Hf3Co2In3 (P-62m)

Hf3Co2In3 was built from Zr3Co2In3 (P-62m) by replacing Zr by Hf.

Structure relaxed by r2SCAN in our DFT code. Relaxed separately: the hybrid HSE06 (our DFT code), PBEsol (our DFT code) and the machine-learned potential MACE-MPA-0.

Computing times, on virtual CPUs of a shared AMD EPYC server
Method | k-points | One run
r2SCAN (our DFT code) | 6×6×12 | 94 s on 1 CPU
PBEsol (our DFT code) | 6×6×12 | 62 s on 1 CPU
r2SCAN (our DFT code, second run) | 6×6×12 | 62 s on 1 CPU
v2-sregTM (VASP) | 6×6×12 | not given
HSE06 (our DFT code) | 5×5×10 | 87 s on 8 CPUs
MACE-MPA-0 | n/a | under 1 s on 1 CPU
One run is the wall time to compute the 8-atom cell from scratch, at fixed geometry with those k-points, plus any analysis of its bands, orbitals and charges, which differs between methods.

The properties listed below are for a state with no moment on Co. HSE06 tends to make a metal's bands too wide and its moments too large, so a GGA is often nearer to measurement. The density of states is a broadened average over interpolated bands, and can be 20% or more from the value at the Fermi level itself.

The crystal is hexagonal (P-62m). Its primitive cell in POSCAR format:
Hf3Co2In3
1.0
7.2224 0 0
-3.6112 6.2548 0
0 0 3.2449
Co Hf In
2 3 3
Direct
0.6667 0.3333 0.5
0.3333 0.6667 0.5
0 0.5749 0
0.5749 0 0
0.4251 0.4251 0
0 0.2352 0.5
0.2352 0 0.5
0.7648 0.7648 0.5

Property | r2SCAN | HSE06 | PBEsol | MACE-MPA-0
Formation energy (eV/atom) | −0.311 | −0.216 | −0.353 | −0.314
Volume per atom (Å³) | 18.32 | 18.33 | 17.96 | 18.50
Bulk modulus (GPa) | n/a | n/a | 135 | 122
Density of states at E_F (states/eV per atom) | 0.46 | 0.32 | 0.50 | n/a
Shear modulus (GPa) | n/a | n/a | 67 | 57
Debye temperature from elasticity (K) | n/a | n/a | 305 | 284
Highest phonon at Γ (cm⁻¹) | 211 | n/a | 210 | 176

It has no band gap in r2SCAN, and the states at the Fermi level are mainly Co d and Hf d. It has none in HSE06 either.

At 0 K, r2SCAN finds no imaginary vibration at the zone centre.